Ti2SiGe (P2/m)

The starting structure is that of TiSi (Amm2), with half of the Si replaced by Ge in one ordered arrangement.

Method
We optimised the atoms and lattice with plane-wave PBE in our DFT code, keeping the symmetry. For comparison we relaxed it with the machine-learned potential PET-OMat-S, r2SCAN (our DFT code) and PBEsol (VASP).

Computing times, on virtual CPUs of a shared Intel Xeon (Granite Rapids) server
Method | k-points | One run
PBE (our DFT code) | 14×10×7 | 1.8 min on 1 CPU
PBEsol (VASP) | 14×10×7 | not given
r2SCAN (our DFT code) | 14×10×7 | 94 s on 1 CPU
PET-OMat-S | n/a | under 1 s on 1 CPU
One run is the wall time to compute the 4-atom cell from scratch, at fixed geometry with those k-points, plus any analysis of its bands, orbitals and charges, which differs between methods.

The density of states is a broadened average over interpolated bands, and can be 20% or more from the value at the Fermi level itself. The Fermi velocity is from interpolated bands, which at times puts it 10 to 20% too low.

Structure
{"space_group": "P2/m (No. 10)", "abc_angstrom": [2.875, 3.791, 5.759], "angles": [90, 100.52, 90], "sites": [["Si", "1b", 0, 0.5, 0], ["Ti", "2m", 0.484, 0, 0.243], ["Ge", "1f", 0, 0.5, 0.5]]}

Stability
At 0 K, PBE finds almost no stiffness against one strain, though PBE in the program GPAW finds no imaginary vibration at the zone centre.

Properties
Property | PBE | PET-OMat-S | r2SCAN | PBEsol
Formation energy (eV/atom) | −0.490 | −0.499 | −0.501 | −0.571
Volume per atom (Å³) | 15.42 | 15.44 | 15.18 | 14.83
Density of states at E_F (states/eV per atom) | 0.59 | n/a | 0.50 | 0.57
Highest phonon at Γ (cm⁻¹) | 339 | 354 | 350 | n/a
Mean Fermi velocity (10⁵ m/s) | 3.4 | n/a | 3.7 | 3.6

It has no band gap in PBE, and the states at the Fermi level are mainly Ti d.